Magnetic moments of K3Ca2VO6 (Fddd)

The starting structure is that of Na3Ca2BiO6 (Fddd), with Bi replaced by V, and Na replaced by K.

Method
VASP relaxed the atoms and the lattice in PBE+U, with PBE PAW potentials (O, K_sv, Ca_pv, V_pv), a 520 eV cutoff, Gaussian smearing of 0.05 eV, U = 3.25 eV on V d and 4×4×4 k-points along the computed cell's own vectors. r2SCAN was run once at that geometry, with no U, from the same starting spins. The spins are collinear and spin–orbit coupling is left out, so no moment has an orbital part. An atom's moment is the part within a sphere round it, so the atoms' moments needn't add up to the cell's.

Computing times, on virtual CPUs of a shared Intel Xeon server
Method | k-points | Work | Runs | Total CPU time
PBE+U (VASP) | 4×4×4 | 1 cell of 24 atoms, relaxed | 3 | 1.7 h
r2SCAN (VASP) | 4×4×4 | 1 cell of 24 atoms, fixed geometry | 1 | 88 min
A total includes any relaxation, mostly from another method's geometry, and further runs for band edges, spin states, other properties or references, whose cells and meshes can differ.

The PBE+U formation energy is against the pure elements, each relaxed by the same method but with no U on V. It includes the fitted corrections of Wang et al. (2021) that the Materials Project uses: −0.687 eV for each O and −1.700 eV for each V. In a test on known compounds, such values lay typically 0.05 eV per atom from measured enthalpies, and over 0.18 in one case of ten. It doesn't show whether the crystal is stable against other compounds.

Structure
The crystal is orthorhombic (Fddd). Its 24-atom cell in fractional coordinates:
a, b, c = 6.061, 6.061, 10.568 Å; α, β, γ = 101.64°, 78.36°, 72.75°
O 0.1189 0.3556 0.3589
O 0.3556 0.1189 0.6411
O 0.0033 0.5221 0.6411
O 0.8944 0.1311 0.8589
O 0.2033 0.2033 0
O 0.7279 0.2467 0.1411
O 0.0467 0.0467 0.5
O 0.4533 0.4533 0.5
O 0.2467 0.7279 0.8589
O 0.1311 0.8944 0.1411
O 0.5221 0.0033 0.3589
O 0.7967 0.7967 0
K 0.9107 0.5893 0.1786
K 0.5893 0.9107 0.8214
K 0.3393 0.6607 0.3214
K 0.6607 0.3393 0.6786
K 0.5 0.5 0
K 0.75 0.75 0.5
Ca 0.4186 0.0814 0.1628
Ca 0.1686 0.8314 0.6628
Ca 0.0814 0.4186 0.8372
Ca 0.8314 0.1686 0.3372
V 0.25 0.25 0.5
V 0 0 0

Spin moments in μB, in the same order of atoms:
PBE+U: 0.00 0.00 0.00 0.00 0.00 0.00 0.00 0.00 0.00 0.00 0.00 0.00 0.00 0.00 0.00 0.00 0.00 0.00 0.00 0.00 0.00 0.00 0.00 0.00
r2SCAN: 0.00 0.00 0.00 0.00 0.00 0.00 0.00 0.00 0.00 0.00 0.00 0.00 0.00 0.00 0.00 0.00 0.00 0.00 0.00 0.00 0.00 0.00 0.00 0.00

Results
Net spin moment of the 24-atom cell: PBE+U gives 0.00 μB, r2SCAN gives 0.00 μB
Formation energy: PBE+U gives −2.435 eV/atom
Volume: PBE+U gives 14.53 Å³ per atom

In PBE+U the state given has no atom with a moment of 0.1 μB or more, and a gap at the computed k-points. Its spins started with sizes of 3 μB on V. The crystal was first relaxed from a start with parallel spins, and one other pattern of signs was then tried at that geometry. That ended with much the same moments as the first. An order that wasn't tried may lie lower. The relaxation kept the symmetry of the atoms and their starting spins. Any distortions of under 0.02 Å were then averaged out.